Ba7In3O2 (Cmmm)

The starting structure is a calculated one from the Alexandria database (agm005630162).

PBEsol: plane-wave DFT (our DFT code), gave the structure
HSE06: hybrid DFT (our DFT code), relaxed for itself
SevenNet-l3i5: machine-learned potential, relaxed for itself

Computing times, on virtual CPUs of a shared Intel Xeon server
Method | k-points | One run
PBEsol (our DFT code) | 6×6×6 | 1.9 min on 1 CPU
SCAN+rVV10 (VASP) | 6×6×6 | not given
r2SCAN (our DFT code) | 6×6×6 | 81 s on 2 CPUs
HSE06 (our DFT code) | 6×6×6 | 69 s on 16 CPUs
SevenNet-l3i5 | n/a | under 1 s on 1 CPU
One run is the wall time to compute the 12-atom cell from scratch, at fixed geometry with those k-points, plus any analysis of its bands, orbitals and charges, which differs between methods.

HSE06 tends to make a metal's bands too wide and its moments too large, so a GGA is often nearer to measurement. The density of states is a broadened average over interpolated bands, and can be 20% or more from the value at the Fermi level itself.

Property | Method and value
Formation energy (eV/atom) | PBEsol gives −1.143, HSE06 gives −1.135, SevenNet-l3i5 gives −1.108
Volume per atom (Å³) | PBEsol gives 31.88, HSE06 gives 33.66, SevenNet-l3i5 gives 34.56
Bulk modulus (GPa) | PBEsol gives 34, SevenNet-l3i5 gives 27
Density of states within 0.4 eV of E_F (states/eV per atom) | PBEsol gives 0.62, HSE06 gives 0.53
Shear modulus (GPa) | PBEsol gives 19, SevenNet-l3i5 gives 11
Debye temperature from elasticity (K) | PBEsol gives 190, SevenNet-l3i5 gives 149

It has no band gap in PBEsol, and the states at the Fermi level are mainly In p and Ba d. It has none in HSE06 either.

At 0 K, PBEsol finds no imaginary vibration at the zone centre, though SevenNet-l3i5 finds a vibration that is very soft or unstable.

The crystal is orthorhombic (Cmmm). Its primitive cell in POSCAR format:
Ba7In3O2
1.0
5.3317 0 0
0 0 5.4817
2.6658 -13.0903 0
O In Ba
2 3 7
Direct
0.1044 0 0.7912
0.8956 0 0.2088
0.5 0.5 0
0.2925 0.5 0.4151
0.7075 0.5 0.5849
0 0 0
0.2046 0 0.5907
0.7954 0 0.4093
0.4009 0 0.1982
0.5991 0 0.8018
0.1067 0.5 0.7867
0.8933 0.5 0.2133